Relaxed structures: TiVMoCo

One point defect at a time was put into TiVMoCo: Ti vacancy; Co-on-Mo antisite. The perfect cell has 32 atoms. Its lattice was held, and the atoms relaxed.

TiVMoCo (F-43m), relaxed in PBEsol:
{"group": "F-43m", "cell": {"a": 5.956}, "sites": [["Co", "4c", 0.25, 0.25, 0.25], ["Mo", "4d", 0.25, 0.25, 0.75], ["Ti", "4a", 0, 0, 0], ["V", "4b", 0, 0, 0.5]]}

TiVMoCo (F-43m), relaxed in r2SCAN+rVV10:
{"group": "F-43m", "cell": {"a": 5.981}, "sites": [["Co", "4c", 0.25, 0.25, 0.25], ["Mo", "4d", 0.25, 0.25, 0.75], ["Ti", "4a", 0, 0, 0], ["V", "4b", 0, 0, 0.5]]}

A neutral Ti vacancy in TiVMoCo (F-43m), 32-atom cell, relaxed in r2SCAN:
{"group": "F-43m", "cell": {"a": 11.993}, "sites": [["Co", "16e", 0.126, 0.126, 0.374], ["Co", "16e", 0.1272, 0.1272, 0.8728], ["Mo", "16e", 0.1196, 0.1196, 0.1196], ["Mo", "16e", 0.1242, 0.1242, 0.6242], ["Ti", "4b", 0, 0, 0.5], ["Ti", "24g", 0.0022, 0.25, 0.25], ["V", "4c", 0.25, 0.25, 0.25], ["V", "4d", 0.25, 0.25, 0.75], ["V", "24f", 0, 0, 0.2475]]}

A neutral Ti vacancy in TiVMoCo (F-43m), 32-atom cell, relaxed in PBEsol:
{"group": "F-43m", "cell": {"a": 11.913}, "sites": [["Co", "16e", 0.1262, 0.1262, 0.3738], ["Co", "16e", 0.1266, 0.1266, 0.8734], ["Mo", "16e", 0.1193, 0.1193, 0.1193], ["Mo", "16e", 0.1242, 0.1242, 0.6242], ["Ti", "4b", 0, 0, 0.5], ["Ti", "24g", 0.0023, 0.25, 0.25], ["V", "4c", 0.25, 0.25, 0.25], ["V", "4d", 0.25, 0.25, 0.75], ["V", "24f", 0, 0, 0.2477]]}

A neutral Ti vacancy in TiVMoCo (F-43m), 32-atom cell, relaxed in r2SCAN+rVV10:
{"group": "F-43m", "cell": {"a": 11.961}, "sites": [["Co", "16e", 0.126, 0.126, 0.374], ["Co", "16e", 0.1271, 0.1271, 0.8729], ["Mo", "16e", 0.1195, 0.1195, 0.1195], ["Mo", "16e", 0.1242, 0.1242, 0.6242], ["Ti", "4b", 0, 0, 0.5], ["Ti", "24g", 0.0022, 0.25, 0.25], ["V", "4c", 0.25, 0.25, 0.25], ["V", "4d", 0.25, 0.25, 0.75], ["V", "24f", 0, 0, 0.2475]]}

A neutral Co-on-Mo antisite in TiVMoCo (F-43m), 32-atom cell, spin-polarized, relaxed in r2SCAN:
{"group": "F-43m", "cell": {"a": 11.993}, "sites": [["Co", "4a", 0, 0, 0], ["Co", "4b", 0, 0, 0.5], ["Co", "4d", 0.25, 0.25, 0.75], ["Co", "24g", 0.0026, 0.25, 0.75], ["Mo", "4c", 0.25, 0.25, 0.25], ["Mo", "24f", 0, 0, 0.2499], ["Ti", "16e", 0.1252, 0.1252, 0.1252], ["Ti", "16e", 0.1268, 0.1268, 0.6268], ["V", "16e", 0.1242, 0.1242, 0.3758], ["V", "16e", 0.1253, 0.1253, 0.8747]]}

A neutral Co-on-Mo antisite in TiVMoCo (F-43m), 32-atom cell, spin-polarized, relaxed in PBEsol:
{"group": "F-43m", "cell": {"a": 11.913}, "sites": [["Co", "4a", 0, 0, 0], ["Co", "4b", 0, 0, 0.5], ["Co", "4d", 0.25, 0.25, 0.75], ["Co", "24g", 0.0022, 0.25, 0.75], ["Mo", "4c", 0.25, 0.25, 0.25], ["Mo", "24f", 0, 0, 0.25], ["Ti", "16e", 0.1251, 0.1251, 0.1251], ["Ti", "16e", 0.127, 0.127, 0.627], ["V", "16e", 0.1242, 0.1242, 0.3758], ["V", "16e", 0.1254, 0.1254, 0.8746]]}

A neutral Co-on-Mo antisite in TiVMoCo (F-43m), 32-atom cell, spin-polarized, relaxed in r2SCAN+rVV10:
{"group": "F-43m", "cell": {"a": 11.961}, "sites": [["Co", "4a", 0, 0, 0], ["Co", "4b", 0, 0, 0.5], ["Co", "4d", 0.25, 0.25, 0.75], ["Co", "24g", 0.0026, 0.25, 0.75], ["Mo", "4c", 0.25, 0.25, 0.25], ["Mo", "24f", 0, 0, 0.2499], ["Ti", "16e", 0.1252, 0.1252, 0.1252], ["Ti", "16e", 0.1268, 0.1268, 0.6268], ["V", "16e", 0.1242, 0.1242, 0.3758], ["V", "16e", 0.1253, 0.1253, 0.8747]]}
